Relaxed structures from a DFT study of Zr on In's site in InSb (F-43m)

They can include metastable forms and reference structures, such as a clean host or a free molecule. Learned potentials proposed many of the starting structures, and made any amorphous part.

A periodic cell (In26Sb27Zr, charge +1), relaxed in r2SCAN+rVV10:
54
Lattice="9.7811 0 -9.7811 0 9.7811 -9.7811 9.7811 9.7811 0" pbc="T T T"
Sb 11.347 11.384 -18.005
Sb 14.656 14.657 -17.922
Sb 17.874 17.899 -17.869
In 13.046 9.809 -16.297
Sb 11.418 8.168 -14.668
Sb 8.159 11.414 -14.652
Sb 14.672 11.454 -14.673
Sb 11.428 14.654 -14.694
Sb 17.921 14.661 -14.652
Sb 14.671 17.931 -14.67
In 6.526 6.534 -13.031
In 9.782 9.775 -13.03
In 16.299 9.806 -13.047
In 13.029 13.044 -13.022
Sb 11.48 17.898 -11.461
Sb 11.413 4.911 -11.413
Sb 8.153 8.152 -11.406
Sb 14.671 8.166 -11.416
Sb 4.913 11.417 -11.403
Sb 11.406 11.407 -11.409
Sb 17.978 11.413 -11.356
Sb 8.166 14.672 -11.403
Sb 14.685 14.663 -11.418
In 9.779 6.528 -9.78
In 6.531 9.776 -9.777
In 13.029 9.774 -9.784
In 9.782 13.028 -9.779
Zr 9.763 19.422 -9.798
In 6.506 3.278 -9.745
In 3.3 6.498 -9.746
Sb 11.406 8.15 -8.155
Sb 8.155 11.406 -8.153
Sb 14.645 11.413 -8.157
Sb 11.397 14.67 -8.157
Sb 8.148 4.908 -8.148
Sb 4.897 8.167 -8.14
In 6.487 0.058 -6.487
In 3.255 3.28 -6.52
In 9.756 3.269 -6.519
In 0.022 6.499 -6.476
In 6.516 6.53 -6.506
In 13.04 6.535 -6.528
In 9.779 9.773 -6.53
In 6.541 13.046 -6.535
Sb 4.89 4.89 -4.89
Sb 8.15 8.163 -4.888
Sb 11.401 11.412 -4.91
In 3.295 0.058 -3.29
In 0.031 3.276 -3.266
In 6.527 3.281 -3.256
In 3.272 6.531 -3.267
In 9.775 6.494 -3.298
In 3.266 3.274 -0.027
In 6.488 6.497 -0.021

A periodic cell (In26Sb27Zr, charge -1, net moment 2 μB), relaxed in r2SCAN+rVV10:
54
Lattice="9.7811 0 -9.7811 0 9.7811 -9.7811 9.7811 9.7811 0" pbc="T T T"
In 13.032 13.041 -19.546
Sb 11.404 11.416 -17.935
Sb 14.655 14.667 -17.929
Sb 17.932 17.89 -17.943
In 13.049 9.82 -16.295
In 9.799 13.046 -16.307
In 16.307 13.056 -16.304
In 13.055 16.317 -16.288
In 16.324 19.53 -16.328
Sb 11.414 8.152 -14.688
Sb 8.148 11.41 -14.69
Sb 14.679 11.433 -14.666
Sb 11.42 14.667 -14.684
Sb 17.929 14.677 -14.663
Sb 14.67 17.971 -14.671
In 9.78 9.781 -13.057
In 16.288 16.318 -13.054
In 9.767 3.278 -13.034
In 13.048 6.543 -13.042
In 16.312 9.823 -13.032
In 6.513 13.023 -13.048
In 13.043 13.053 -13.033
In 9.799 16.275 -13.045
In 13.011 19.531 -13.02
Sb 11.421 4.904 -11.415
Sb 8.149 8.154 -11.414
Sb 14.69 8.156 -11.411
Sb 4.872 11.408 -11.415
Sb 11.413 11.403 -11.414
Sb 17.945 11.435 -11.398
Sb 8.142 14.653 -11.42
Sb 14.682 14.676 -11.411
Sb 11.397 17.896 -11.407
In 6.53 3.277 -9.792
In 9.787 6.528 -9.777
In 6.504 9.779 -9.782
In 13.061 9.786 -9.777
In 9.779 13.034 -9.781
In 6.514 16.276 -9.767
In 13.038 16.289 -9.796
Zr 9.775 19.524 -9.781
Sb 8.149 4.906 -8.14
Sb 4.875 8.15 -8.148
Sb 11.416 8.161 -8.145
Sb 8.145 11.402 -8.148
Sb 14.689 11.418 -8.149
Sb 11.414 14.658 -8.148
In 3.266 3.251 -6.516
In 6.522 6.543 -6.512
In 9.782 9.785 -6.501
In 9.768 16.287 -6.521
Sb 4.89 4.894 -4.89
Sb 8.152 8.154 -4.87
Sb 11.41 11.419 -4.875

A periodic cell (In26Sb27Zr, charge -3), relaxed in r2SCAN+rVV10:
54
Lattice="9.7811 0 -9.7811 0 9.7811 -9.7811 9.7811 9.7811 0" pbc="T T T"
Sb 18.291 17.894 -18.318
Sb 14.715 14.788 -17.87
Sb 11.645 11.625 -17.697
In 16.509 19.223 -16.576
In 16.274 13.031 -16.305
In 9.82 13.146 -16.167
In 13.161 16.453 -16.18
Sb 8.109 11.338 -14.826
Sb 11.374 8.099 -14.689
Sb 14.652 11.396 -14.68
Sb 17.867 14.726 -14.683
Sb 11.486 14.798 -14.607
Sb 14.695 18.256 -14.632
In 9.752 9.813 -13.091
In 16.302 9.811 -13.057
In 6.444 12.851 -13.112
In 19.53 13.091 -13.09
In 16.208 16.406 -13.132
In 13.048 13.043 -13.049
In 9.749 16.287 -12.965
In 12.721 19.22 -12.84
Sb 4.719 11.325 -11.47
Sb 8.058 14.539 -11.503
Sb 14.682 14.722 -11.453
Sb 11.409 4.893 -11.397
Sb 8.134 8.162 -11.429
Sb 14.7 8.152 -11.406
Sb 11.409 11.398 -11.422
Sb 17.952 11.404 -11.448
Sb 10.975 17.927 -11.033
In 9.792 6.565 -9.766
In 6.454 9.805 -9.821
In 13.08 9.816 -9.761
In 9.753 13.041 -9.796
In 3.382 13.132 -9.76
In 16.286 13.051 -9.839
In 6.589 16.276 -9.811
In 12.933 16.27 -9.844
Zr 9.902 0.412 -9.618
Sb 8.171 4.873 -8.161
Sb 4.861 8.084 -8.205
Sb 8.121 11.385 -8.16
Sb 11.439 8.178 -8.117
Sb 14.791 11.375 -8.128
Sb 11.453 14.57 -8.12
In 9.756 16.255 -6.602
In 6.524 6.502 -6.541
In 3.292 9.688 -6.502
In 9.785 9.812 -6.483
In 13.071 12.913 -6.5
Sb 4.883 4.857 -4.902
Sb 8.146 8.132 -4.878
Sb 11.426 11.381 -4.79
In 3.268 6.518 -3.253

A periodic cell (In26Sb27Zr, charge -3, net moment 2 μB), relaxed in r2SCAN+rVV10:
54
Lattice="9.7811 0 -9.7811 0 9.7811 -9.7811 9.7811 9.7811 0" pbc="T T T"
In 13.133 13.126 -19.515
Sb 18.276 17.831 -18.286
Sb 14.694 14.792 -17.87
Sb 11.553 11.58 -17.776
In 16.545 19.243 -16.576
In 16.293 13.064 -16.311
In 9.832 13.147 -16.201
In 13.178 16.486 -16.165
Sb 8.121 11.357 -14.821
Sb 11.384 8.114 -14.704
Sb 14.674 11.426 -14.668
Sb 17.88 14.749 -14.682
Sb 11.483 14.8 -14.632
Sb 14.711 18.311 -14.637
In 9.75 9.806 -13.098
In 6.433 12.848 -13.113
In 19.503 13.093 -13.082
In 16.198 16.437 -13.147
In 13.035 6.525 -13.036
In 16.304 9.807 -13.043
In 13.04 13.064 -13.041
In 9.734 16.247 -12.98
In 12.734 19.231 -12.836
Sb 4.717 11.332 -11.456
Sb 8.053 14.517 -11.496
Sb 14.671 14.751 -11.453
Sb 11.407 4.894 -11.401
Sb 14.696 8.144 -11.406
Sb 8.135 8.163 -11.428
Sb 11.415 11.388 -11.431
Sb 17.916 11.45 -11.439
Sb 11.041 17.832 -11.075
In 9.797 6.566 -9.768
In 6.453 9.8 -9.82
In 13.09 9.821 -9.758
In 9.76 13.023 -9.799
In 16.274 13.087 -9.843
In 12.956 16.235 -9.784
In 6.58 16.255 -9.811
Zr 9.863 0.291 -9.697
Sb 8.162 4.898 -8.155
Sb 4.849 8.114 -8.176
Sb 8.118 11.384 -8.156
Sb 11.444 8.182 -8.12
Sb 14.813 11.37 -8.132
Sb 11.467 14.518 -8.101
In 9.788 16.227 -6.599
In 6.521 6.525 -6.528
In 3.283 9.761 -6.492
In 9.797 9.821 -6.482
In 13.101 12.883 -6.477
Sb 4.883 4.866 -4.895
Sb 8.155 8.143 -4.871
Sb 11.426 11.382 -4.773

A periodic cell (In26Sb27Zr, charge -2, net moment 1 μB), relaxed in r2SCAN+rVV10 with forces of up to 0.11 eV/Å left:
54
Lattice="9.7811 0 -9.7811 0 9.7811 -9.7811 9.7811 9.7811 0" pbc="T T T"
Sb 18.181 17.754 -18.166
Sb 14.692 14.777 -17.884
Sb 11.525 11.544 -17.849
In 16.489 19.286 -16.523
In 9.836 13.121 -16.224
In 13.157 16.464 -16.185
Sb 8.128 11.363 -14.804
Sb 11.409 8.149 -14.682
Sb 14.677 11.431 -14.659
Sb 17.884 14.74 -14.689
Sb 11.475 14.778 -14.643
Sb 14.694 18.245 -14.625
In 9.775 3.342 -13.097
In 9.745 9.811 -13.079
In 6.434 12.868 -13.122
In 16.213 16.414 -13.125
In 13.052 6.532 -13.035
In 13.04 13.071 -13.028
In 9.757 16.261 -12.988
In 12.755 19.265 -12.846
Sb 4.743 11.334 -11.464
Sb 17.924 11.497 -11.469
Sb 8.069 14.525 -11.512
Sb 11.418 4.913 -11.394
Sb 8.138 8.158 -11.426
Sb 14.69 8.168 -11.405
Sb 11.409 11.402 -11.426
Sb 14.67 14.742 -11.438
Sb 11.069 17.858 -11.092
In 6.552 16.23 -9.851
In 9.791 6.565 -9.763
In 6.46 9.796 -9.822
In 13.07 9.826 -9.755
In 9.754 13.034 -9.796
In 3.357 13.113 -9.764
In 16.275 13.09 -9.818
In 12.974 16.262 -9.787
Zr 9.759 0.202 -9.678
Sb 8.17 4.895 -8.15
Sb 4.865 8.121 -8.173
Sb 8.123 11.382 -8.166
Sb 11.436 8.18 -8.121
Sb 14.783 11.379 -8.131
Sb 11.471 14.534 -8.119
In 6.529 6.524 -6.532
In 3.294 9.78 -6.51
In 9.792 9.821 -6.49
In 13.095 12.914 -6.472
In 6.524 13.052 -6.542
In 9.851 16.213 -6.537
Sb 4.888 4.88 -4.898
Sb 8.163 8.139 -4.88
Sb 11.428 11.381 -4.794
In 6.54 9.801 -3.271

A periodic cell (In26Sb27Zr, charge -2, net moment 3 μB), relaxed in r2SCAN+rVV10:
54
Lattice="9.7811 0 -9.7811 0 9.7811 -9.7811 9.7811 9.7811 0" pbc="T T T"
In 13.064 13.056 -19.532
Sb 17.988 17.96 -18.019
Sb 11.479 11.459 -17.857
Sb 14.677 14.688 -17.919
In 16.343 19.508 -16.357
In 16.295 13.048 -16.296
In 9.811 13.062 -16.274
In 13.064 16.314 -16.282
In 19.512 16.301 -16.345
Sb 11.4 8.129 -14.695
Sb 8.144 11.403 -14.695
Sb 14.677 11.418 -14.665
Sb 11.429 14.69 -14.663
Sb 17.926 14.684 -14.669
Sb 14.673 17.988 -14.671
In 9.783 9.777 -13.059
In 16.275 16.307 -13.065
In 13.036 6.529 -13.037
In 16.296 9.794 -13.045
In 6.516 13.013 -13.044
In 13.047 13.046 -13.045
In 19.518 13.033 -13.046
In 9.806 16.293 -13.02
In 12.986 19.506 -13.002
Sb 11.412 4.873 -11.419
Sb 8.146 8.144 -11.417
Sb 14.685 8.141 -11.406
Sb 4.865 11.4 -11.418
Sb 11.413 11.404 -11.415
Sb 17.927 11.393 -11.419
Sb 8.139 14.658 -11.423
Sb 14.673 14.684 -11.412
Sb 11.322 17.962 -11.354
In 9.783 6.507 -9.779
In 6.505 9.777 -9.779
In 13.057 9.782 -9.778
In 9.78 13.046 -9.781
In 16.299 13.032 -9.825
In 6.542 16.293 -9.757
In 12.996 16.304 -9.829
Zr 9.821 0.102 -9.738
Sb 4.87 8.128 -8.162
Sb 8.143 4.873 -8.149
Sb 11.414 8.149 -8.146
Sb 8.146 11.405 -8.147
Sb 14.692 11.414 -8.147
Sb 11.418 14.667 -8.144
In 6.528 6.53 -6.523
In 3.286 9.779 -6.496
In 9.783 9.783 -6.503
In 13.042 13.026 -6.522
Sb 4.891 4.889 -4.89
Sb 8.157 8.142 -4.873
Sb 11.416 11.415 -4.871

A periodic cell (In26Sb27Zr, net moment 1 μB), relaxed in r2SCAN+rVV10:
54
Lattice="9.7811 0 -9.7811 0 9.7811 -9.7811 9.7811 9.7811 0" pbc="T T T"
In 13.024 13.025 -19.555
Sb 11.358 11.39 -17.962
Sb 14.642 14.65 -17.93
Sb 17.879 17.882 -17.895
In 13.045 9.821 -16.303
Sb 11.421 8.166 -14.674
Sb 8.151 11.412 -14.666
Sb 14.668 11.45 -14.673
Sb 11.417 14.663 -14.681
Sb 17.927 14.665 -14.663
Sb 14.673 17.935 -14.673
In 6.522 6.529 -13.038
In 13.048 6.534 -13.043
In 9.783 9.781 -13.039
In 16.295 9.822 -13.042
In 13.036 13.053 -13.024
Sb 11.421 4.901 -11.409
Sb 8.155 8.151 -11.409
Sb 14.672 8.165 -11.416
Sb 4.901 11.423 -11.409
Sb 11.409 11.411 -11.407
Sb 17.972 11.411 -11.396
Sb 8.152 14.68 -11.403
Sb 14.695 14.659 -11.409
Sb 11.471 17.893 -11.444
In 6.532 3.253 -9.783
In 3.3 6.507 -9.776
In 9.781 6.519 -9.778
In 16.261 6.499 -9.775
In 6.523 9.782 -9.783
In 13.041 9.781 -9.777
In 9.783 13.044 -9.78
Zr 9.764 19.447 -9.793
Sb 11.407 8.152 -8.151
Sb 8.154 11.411 -8.155
Sb 14.663 11.421 -8.152
Sb 11.412 14.678 -8.157
Sb 8.142 4.899 -8.149
Sb 4.894 8.166 -8.14
In 6.505 0.017 -6.513
In 3.255 3.274 -6.518
In 9.768 3.27 -6.517
In 0.014 6.508 -6.493
In 6.522 6.534 -6.511
In 13.041 6.528 -6.521
In 9.779 9.781 -6.519
In 6.53 13.052 -6.534
Sb 4.891 4.895 -4.89
Sb 8.144 8.166 -4.88
Sb 11.41 11.412 -4.894
In 3.283 0.02 -3.27
In 0.02 3.278 -3.265
In 6.53 3.276 -3.258
In 9.778 6.508 -3.281

A periodic cell (In63Sb64Zr, charge +1), relaxed in r2SCAN+rVV10:
128
Lattice="-13.0415 0 13.0415 0 13.0415 13.0415 -13.0415 13.0415 0" pbc="T T T"
In -3.278 3.276 0.028
In -6.512 6.515 0.013
In -9.751 9.755 0.018
In -3.29 0.026 3.288
In -6.53 3.272 3.268
In -0.027 3.274 3.271
In -9.779 6.527 3.266
In -3.269 6.533 3.271
In -13.027 9.755 3.292
In -6.519 9.785 3.27
In -9.769 13.036 3.272
Sb -4.894 4.896 4.894
Sb -8.15 8.157 4.893
Sb -11.414 11.419 4.896
Sb -14.673 14.672 4.904
In -6.521 0.013 6.521
In -9.777 3.273 6.516
In -3.264 3.274 6.526
In -13.032 6.516 6.532
In -6.52 6.529 6.522
In -0.008 6.514 6.509
In -16.301 9.786 6.531
In -9.775 9.787 6.522
In -3.264 9.786 6.522
In -13.041 13.042 6.535
In -6.521 13.04 6.52
In -9.784 16.304 6.528
Sb -8.147 4.896 8.148
Sb -4.889 8.157 8.15
Sb -11.41 8.16 8.15
Sb -14.671 11.413 8.158
Sb -8.151 11.419 8.152
Sb -17.927 14.675 8.151
Sb -11.412 14.675 8.155
Sb -14.669 17.935 8.154
In -0.009 9.754 9.749
In -9.751 0.025 9.753
In -13.015 3.276 9.767
In -6.512 3.273 9.774
In -16.298 6.527 9.787
In -9.771 6.534 9.771
In -3.26 6.528 9.777
In -19.555 9.786 9.786
In -13.038 9.786 9.785
In -6.519 9.786 9.775
In -16.299 13.048 9.784
In -9.784 13.044 9.783
In -3.272 13.035 9.768
In -13.043 16.303 9.783
In -6.528 16.303 9.785
In -9.781 19.556 9.785
Sb -11.409 4.91 11.408
Sb -14.672 8.158 11.412
Sb -8.149 8.159 11.41
Sb -17.925 11.413 11.412
Sb -11.412 11.416 11.412
Sb -4.896 11.418 11.413
Sb -21.174 14.672 11.409
Sb -14.668 14.674 11.412
Sb -8.156 14.674 11.411
Sb -17.925 17.935 11.409
Sb -11.408 17.927 11.412
Sb -14.664 21.188 11.414
In -9.766 3.275 13.012
In -13.043 6.535 13.042
In -6.529 6.514 13.029
In -16.299 9.786 13.046
In -9.784 9.785 13.038
In -3.288 9.755 13.025
In -19.548 13.041 13.044
In -13.041 13.044 13.041
In -6.536 13.04 13.04
In -16.299 16.302 13.039
In -9.782 16.301 13.046
In -13.04 19.549 13.042
Zr -13.044 26.038 13.039
Sb -24.471 14.664 14.65
Sb -14.675 4.909 14.673
Sb -17.933 8.159 14.674
Sb -11.412 8.157 14.67
Sb -21.184 11.417 14.671
Sb -14.67 11.416 14.671
Sb -8.158 11.412 14.671
Sb -17.926 14.675 14.671
Sb -11.412 14.671 14.67
Sb -4.909 14.672 14.674
Sb -21.195 17.929 14.673
Sb -14.67 17.927 14.673
Sb -8.157 17.935 14.674
Sb -17.944 21.18 14.677
Sb -11.416 21.186 14.669
Sb -14.69 24.441 14.691
In -9.785 6.526 16.295
In -13.044 9.785 16.299
In -6.527 9.786 16.296
In -16.299 13.044 16.3
In -9.783 13.047 16.3
In -19.555 16.304 16.298
In -13.037 16.301 16.301
In -16.298 19.557 16.298
Sb -14.671 8.159 17.933
Sb -17.928 11.418 17.932
Sb -11.41 11.411 17.925
Sb -21.19 14.683 17.933
Sb -14.67 14.675 17.928
Sb -8.155 14.675 17.932
Sb -24.448 17.928 17.924
Sb -17.933 17.936 17.932
Sb -11.413 17.936 17.93
Sb -21.19 21.19 17.926
Sb -14.681 21.181 17.947
Sb -17.939 24.446 17.939
In -13.041 13.04 19.548
In -9.78 9.784 19.551
In -16.299 16.304 19.555
In -19.561 19.567 19.562
Sb -14.666 11.417 21.187
Sb -17.933 14.683 21.19
Sb -11.41 14.671 21.178
Sb -21.189 17.935 21.19
Sb -14.677 17.93 21.197
Sb -24.44 21.179 21.176
Sb -17.931 21.192 21.196
Sb -21.185 24.445 21.185
Sb -17.929 17.93 24.449
Sb -21.179 21.181 24.447
Sb -24.434 24.442 24.437
Sb -14.656 14.668 24.471

A periodic cell (In63Sb64Zr, net moment 1 μB), relaxed in r2SCAN+rVV10:
128
Lattice="-13.0415 0 13.0415 0 13.0415 13.0415 -13.0415 13.0415 0" pbc="T T T"
In -6.506 6.511 0.007
In -6.522 3.267 3.262
In -0.014 3.264 3.263
In -9.781 6.529 3.26
In -3.262 6.527 3.263
In -13.036 9.767 3.272
Sb -4.891 4.896 4.892
Sb -8.149 8.157 4.89
Sb -11.409 11.419 4.883
Sb -14.678 14.663 4.888
In -6.521 0.007 6.519
In -9.783 3.263 6.523
In -3.259 3.263 6.517
In -13.035 6.518 6.525
In -6.52 6.528 6.521
In -0.007 6.516 6.515
In -16.299 9.786 6.52
In -9.783 9.789 6.515
In -13.039 13.042 6.519
In -6.523 13.043 6.519
In -9.784 16.303 6.522
Sb -8.15 4.896 8.148
Sb -11.409 8.156 8.148
Sb -14.669 11.414 8.149
Sb -8.155 11.418 8.149
Sb -17.93 14.676 8.148
Sb -4.891 8.158 8.151
Sb -11.415 14.675 8.152
Sb -14.675 17.934 8.153
In -13.028 3.267 9.775
In -6.519 3.267 9.777
In -16.298 6.521 9.785
In -9.78 6.526 9.778
In -3.259 6.53 9.782
In -19.55 9.78 9.779
In -13.04 9.784 9.78
In -6.522 9.789 9.778
In -0.004 9.768 9.77
In -22.797 13.038 9.768
In -16.3 13.045 9.778
In -9.782 13.049 9.782
In -13.044 16.306 9.783
In -6.528 16.308 9.781
In -9.782 19.563 9.787
Sb -11.404 4.893 11.412
Sb -14.668 8.153 11.411
Sb -8.152 8.156 11.408
Sb -17.927 11.415 11.41
Sb -11.41 11.416 11.409
Sb -4.894 11.415 11.408
Sb -21.187 14.678 11.409
Sb -14.672 14.673 11.411
Sb -8.152 14.676 11.414
Sb -17.93 17.936 11.408
Sb -11.414 17.935 11.415
Sb -14.678 21.198 11.418
In -13.043 6.517 13.041
In -6.537 6.509 13.033
In -22.785 9.761 13.032
In -16.299 9.783 13.04
In -9.784 9.782 13.041
In -19.561 13.043 13.039
In -13.042 13.044 13.041
In -6.522 13.043 13.042
In -22.824 16.298 13.05
In -16.301 16.306 13.04
In -9.782 16.306 13.044
In -13.042 19.569 13.041
Zr -13.046 26.031 13.035
In -3.299 9.759 13.054
Sb -14.68 4.893 14.669
Sb -17.93 8.157 14.674
Sb -11.417 8.152 14.669
Sb -21.187 11.416 14.675
Sb -14.672 11.415 14.672
Sb -8.156 11.414 14.671
Sb -24.472 14.663 14.659
Sb -17.931 14.676 14.668
Sb -11.411 14.672 14.672
Sb -4.896 14.678 14.671
Sb -21.194 17.929 14.672
Sb -14.668 17.934 14.668
Sb -8.152 17.936 14.674
Sb -17.961 21.171 14.679
Sb -11.404 21.198 14.665
Sb -14.704 24.425 14.687
In -9.786 6.52 16.296
In -19.559 9.789 16.305
In -13.044 9.783 16.302
In -6.535 9.779 16.303
In -16.302 13.049 16.301
In -9.782 13.044 16.304
In -3.284 13.036 16.311
In -22.817 13.061 16.301
In -19.557 16.307 16.301
In -13.039 16.305 16.301
In -16.302 19.561 16.298
Sb -14.674 8.157 17.935
Sb -17.927 11.418 17.934
Sb -11.413 11.413 17.932
Sb -21.186 14.68 17.935
Sb -14.668 14.675 17.93
Sb -8.152 14.677 17.932
Sb -24.454 17.929 17.927
Sb -17.93 17.937 17.934
Sb -11.407 17.934 17.93
Sb -21.202 21.188 17.934
Sb -14.674 21.185 17.936
Sb -17.945 24.446 17.937
In -16.299 9.79 19.569
In -9.784 9.784 19.563
In -13.044 13.041 19.562
In -16.302 16.302 19.56
In -19.563 19.566 19.563
Sb -14.672 11.42 21.2
Sb -17.942 14.679 21.187
Sb -11.406 14.664 21.192
Sb -21.196 17.937 21.19
Sb -14.671 17.929 21.194
Sb -24.451 21.184 21.187
Sb -17.923 21.189 21.189
Sb -21.178 24.446 21.183
In -16.312 13.061 22.82
Sb -17.931 17.93 24.45
Sb -21.165 21.173 24.447
Sb -24.417 24.428 24.436
Sb -14.66 14.668 24.457
In -16.303 16.3 26.072

A periodic cell (In26Sb27Zr, charge +1), relaxed in HSE06:
54
Lattice="9.7811 0 -9.7811 0 9.7811 -9.7811 9.7811 9.7811 0" pbc="T T T"
Sb 11.347 11.384 -18.005
Sb 14.656 14.657 -17.922
Sb 17.874 17.899 -17.869
In 13.046 9.809 -16.297
Sb 11.418 8.168 -14.668
Sb 8.159 11.414 -14.652
Sb 14.672 11.454 -14.673
Sb 11.428 14.654 -14.694
Sb 17.921 14.661 -14.652
Sb 14.671 17.931 -14.67
In 6.526 6.534 -13.031
In 9.782 9.775 -13.03
In 16.299 9.806 -13.047
In 13.029 13.044 -13.022
Sb 11.48 17.898 -11.461
Sb 11.413 4.911 -11.413
Sb 8.153 8.152 -11.406
Sb 14.671 8.166 -11.416
Sb 4.913 11.417 -11.403
Sb 11.406 11.407 -11.409
Sb 17.978 11.413 -11.356
Sb 8.166 14.672 -11.403
Sb 14.685 14.663 -11.418
In 9.779 6.528 -9.78
In 6.531 9.776 -9.777
In 13.029 9.774 -9.784
In 9.782 13.028 -9.779
Zr 9.763 19.422 -9.798
In 6.506 3.278 -9.745
In 3.3 6.498 -9.746
Sb 11.406 8.15 -8.155
Sb 8.155 11.406 -8.153
Sb 14.645 11.413 -8.157
Sb 11.397 14.67 -8.157
Sb 8.148 4.908 -8.148
Sb 4.897 8.167 -8.14
In 6.487 0.058 -6.487
In 3.255 3.28 -6.52
In 9.756 3.269 -6.519
In 0.022 6.499 -6.476
In 6.516 6.53 -6.506
In 13.04 6.535 -6.528
In 9.779 9.773 -6.53
In 6.541 13.046 -6.535
Sb 4.89 4.89 -4.89
Sb 8.15 8.163 -4.888
Sb 11.401 11.412 -4.91
In 3.295 0.058 -3.29
In 0.031 3.276 -3.266
In 6.527 3.281 -3.256
In 3.272 6.531 -3.267
In 9.775 6.494 -3.298
In 3.266 3.274 -0.027
In 6.488 6.497 -0.021

A periodic cell (In26Sb27Zr, net moment 1 μB), relaxed in HSE06:
54
Lattice="9.7811 0 -9.7811 0 9.7811 -9.7811 9.7811 9.7811 0" pbc="T T T"
In 13.024 13.025 -19.555
Sb 11.358 11.39 -17.962
Sb 14.642 14.65 -17.93
Sb 17.879 17.882 -17.895
In 13.045 9.821 -16.303
Sb 11.421 8.166 -14.674
Sb 8.151 11.412 -14.666
Sb 14.668 11.45 -14.673
Sb 11.417 14.663 -14.681
Sb 17.927 14.665 -14.663
Sb 14.673 17.935 -14.673
In 6.522 6.529 -13.038
In 13.048 6.534 -13.043
In 9.783 9.781 -13.039
In 16.295 9.822 -13.042
In 13.036 13.053 -13.024
Sb 11.421 4.901 -11.409
Sb 8.155 8.151 -11.409
Sb 14.672 8.165 -11.416
Sb 4.901 11.423 -11.409
Sb 11.409 11.411 -11.407
Sb 17.972 11.411 -11.396
Sb 8.152 14.68 -11.403
Sb 14.695 14.659 -11.409
Sb 11.471 17.893 -11.444
In 6.532 3.253 -9.783
In 3.3 6.507 -9.776
In 9.781 6.519 -9.778
In 16.261 6.499 -9.775
In 6.523 9.782 -9.783
In 13.041 9.781 -9.777
In 9.783 13.044 -9.78
Zr 9.764 19.447 -9.793
Sb 11.407 8.152 -8.151
Sb 8.154 11.411 -8.155
Sb 14.663 11.421 -8.152
Sb 11.412 14.678 -8.157
Sb 8.142 4.899 -8.149
Sb 4.894 8.166 -8.14
In 6.505 0.017 -6.513
In 3.255 3.274 -6.518
In 9.768 3.27 -6.517
In 0.014 6.508 -6.493
In 6.522 6.534 -6.511
In 13.041 6.528 -6.521
In 9.779 9.781 -6.519
In 6.53 13.052 -6.534
Sb 4.891 4.895 -4.89
Sb 8.144 8.166 -4.88
Sb 11.41 11.412 -4.894
In 3.283 0.02 -3.27
In 0.02 3.278 -3.265
In 6.53 3.276 -3.258
In 9.778 6.508 -3.281

A periodic cell (In26Sb27Zr, charge -1, net moment 2 μB), relaxed in HSE06:
54
Lattice="9.7811 0 -9.7811 0 9.7811 -9.7811 9.7811 9.7811 0" pbc="T T T"
In 13.032 13.041 -19.546
Sb 11.404 11.416 -17.935
Sb 14.655 14.667 -17.929
Sb 17.932 17.89 -17.943
In 13.049 9.82 -16.295
In 9.799 13.046 -16.307
In 16.307 13.056 -16.304
In 13.055 16.317 -16.288
In 16.324 19.53 -16.328
Sb 11.414 8.152 -14.688
Sb 8.148 11.41 -14.69
Sb 14.679 11.433 -14.666
Sb 11.42 14.667 -14.684
Sb 17.929 14.677 -14.663
Sb 14.67 17.971 -14.671
In 9.78 9.781 -13.057
In 16.288 16.318 -13.054
In 9.767 3.278 -13.034
In 13.048 6.543 -13.042
In 16.312 9.823 -13.032
In 6.513 13.023 -13.048
In 13.043 13.053 -13.033
In 9.799 16.275 -13.045
In 13.011 19.531 -13.02
Sb 11.421 4.904 -11.415
Sb 8.149 8.154 -11.414
Sb 14.69 8.156 -11.411
Sb 4.872 11.408 -11.415
Sb 11.413 11.403 -11.414
Sb 17.945 11.435 -11.398
Sb 8.142 14.653 -11.42
Sb 14.682 14.676 -11.411
Sb 11.397 17.896 -11.407
In 6.53 3.277 -9.792
In 9.787 6.528 -9.777
In 6.504 9.779 -9.782
In 13.061 9.786 -9.777
In 9.779 13.034 -9.781
In 6.514 16.276 -9.767
In 13.038 16.289 -9.796
Zr 9.775 19.524 -9.781
Sb 8.149 4.906 -8.14
Sb 4.875 8.15 -8.148
Sb 11.416 8.161 -8.145
Sb 8.145 11.402 -8.148
Sb 14.689 11.418 -8.149
Sb 11.414 14.658 -8.148
In 3.266 3.251 -6.516
In 6.522 6.543 -6.512
In 9.782 9.785 -6.501
In 9.768 16.287 -6.521
Sb 4.89 4.894 -4.89
Sb 8.152 8.154 -4.87
Sb 11.41 11.419 -4.875

A periodic cell (In26Sb27Zr, charge -3, net moment 2 μB), relaxed in HSE06:
54
Lattice="9.7811 0 -9.7811 0 9.7811 -9.7811 9.7811 9.7811 0" pbc="T T T"
In 13.126 13.118 -19.517
Sb 18.282 17.831 -18.291
Sb 14.69 14.783 -17.877
Sb 11.541 11.575 -17.789
In 16.546 19.238 -16.574
In 16.291 13.064 -16.306
In 9.831 13.137 -16.208
In 13.17 16.477 -16.173
Sb 8.12 11.358 -14.816
Sb 11.39 8.117 -14.705
Sb 14.67 11.421 -14.671
Sb 17.888 14.747 -14.681
Sb 11.475 14.791 -14.638
Sb 14.709 18.291 -14.639
In 9.754 9.807 -13.101
In 6.439 12.854 -13.109
In 19.504 13.091 -13.079
In 16.205 16.431 -13.14
In 13.039 6.525 -13.039
In 16.308 9.812 -13.038
In 13.044 13.065 -13.044
In 9.741 16.252 -12.977
In 12.738 19.226 -12.832
Sb 4.724 11.335 -11.456
Sb 8.06 14.526 -11.491
Sb 11.408 4.897 -11.403
Sb 14.7 8.143 -11.408
Sb 8.136 8.173 -11.427
Sb 11.417 11.39 -11.433
Sb 17.917 11.454 -11.437
Sb 14.672 14.748 -11.447
Sb 11.037 17.831 -11.069
In 9.795 6.567 -9.769
In 6.451 9.803 -9.816
In 13.094 9.821 -9.762
In 9.762 13.023 -9.797
In 16.276 13.084 -9.84
In 12.956 16.244 -9.787
In 6.583 16.259 -9.804
Zr 9.858 0.286 -9.702
Sb 8.161 4.9 -8.152
Sb 4.85 8.117 -8.173
Sb 8.118 11.388 -8.154
Sb 11.441 8.19 -8.121
Sb 14.81 11.369 -8.13
Sb 11.463 14.529 -8.104
In 9.787 16.237 -6.6
In 6.518 6.526 -6.525
In 3.274 9.767 -6.503
In 9.792 9.822 -6.477
In 13.094 12.885 -6.48
Sb 4.884 4.861 -4.896
Sb 8.152 8.142 -4.867
Sb 11.425 11.38 -4.773
